Trigonal In3Al2As3Bi2 from first principles

In3Al2As3Bi2 was derived from In3Al2As3Sb2 (R3m; itself made from InAs by substitution) by replacing Sb by Bi.

PBE: plane-wave DFT (VASP), gave the structure
PET-OMat-S: machine-learned potential, relaxed for itself

Computing times, on virtual CPUs of a shared server
Method | k-points | One run
PBE (VASP) | 7×7×7 | 3.7 min on 2 CPUs
HSE06 (VASP) | 4×4×4 | 17 min on 16 CPUs
PET-OMat-S | n/a | under 1 s on 1 CPU
One run is the wall time to compute the 10-atom cell from scratch, at fixed geometry with those k-points, plus any analysis of its bands, orbitals and charges, which differs between methods.

A review of the runs doubts the band gap from HSE06 (VASP), as the step to a band edge, which was taken from another method's bands, may not hold here.

The crystal is trigonal (R3m). Its primitive cell in extended XYZ format, in Å:
10
Lattice="2.2153 -3.837 0 4.4306 0 0 -2.2153 1.279 18.2169" pbc="T T T"
Al 2.215 -1.279 17.307
Al 0 0 2.85
As 2.215 -1.279 14.821
As 4.431 -2.558 7.073
As 2.215 -1.279 3.506
In 0 0 13.957
In 4.431 -2.558 9.732
In 2.215 -1.279 6.208
Bi 0 0 0.07
Bi 0 0 11.006

Property | PBE | PET-OMat-S
Formation energy (eV/atom) | −0.117 | −0.104
Volume per atom (Å³) | 30.97 | 31.05
Bulk modulus (GPa) | n/a | 43

It has no band gap in PBE.

At 0 K, PET-OMat-S finds no imaginary vibration in a supercell of 40 atoms.